Trigonal Ga5N2PBi2 from first principles

Ga5N2PBi2 was modelled from Ga5N2PAs2 (R3m; itself made from GaAs by substitution) by replacing As by Bi.

We optimised the atoms and lattice with plane-wave r2SCAN in VASP, keeping the symmetry. For comparison we relaxed it with PBEsol (VASP) and the machine-learned potential PET-MAD-S 1.6.

Computing times, on virtual CPUs of a shared Intel Xeon server
Method | k-points | One run
r2SCAN (VASP) | 9×9×9 | 3.7 min on 8 CPUs
PBEsol (VASP) | 9×9×9 | 3.3 min on 4 CPUs
HSE06 (VASP) | 5×5×5 | 72 min on 16 CPUs
PET-MAD-S 1.6 | n/a | under 1 s on 1 CPU
One run is the wall time to compute the 10-atom cell from scratch, at fixed geometry with those k-points, plus any analysis of its bands, orbitals and charges, which differs between methods.

An atom moved by 1.1 Å as the cell relaxed, so its bonds may not be those that it was built with. The cell's proportions changed by 55% as it relaxed. A machine-learned potential finds that this structure, once disturbed, distorts and gains at least 74 meV per atom. The formation energy's elemental references include orthorhombic P. The density of states is a broadened average over interpolated bands, and can be 20% or more from the value at the Fermi level itself.

Property | r2SCAN | PBEsol | PET-MAD-S 1.6
Formation energy (eV/atom) | −0.049 | −0.065 | −0.048
Volume per atom (Å³) | 20.03 | 19.05 | 20.12
Density of states at E_F (states/eV per atom) | 0.25 | 0.27 | n/a

It has no band gap in r2SCAN.

At 0 K, PET-MAD-S 1.6 finds it unstable, with imaginary vibration in a supercell of 40 atoms (down to 30i cm⁻¹).

The crystal is trigonal (R3m). Its primitive cell in fractional coordinates:
a, b, c = 3.283, 3.283, 21.548 Å; α, β, γ = 94.37°, 94.37°, 60°
N 0.1366 0.1366 0.4098
N 0.7634 0.7634 0.2903
P 0.9506 0.9506 0.8519
Ga 0.9906 0.9906 0.9718
Ga 0.5967 0.5967 0.79
Ga 0.1674 0.1674 0.5022
Ga 0.7937 0.7937 0.3811
Ga 0.42 0.42 0.2599
Bi 0.5542 0.5542 0.6626
Bi 0.3768 0.3768 0.1304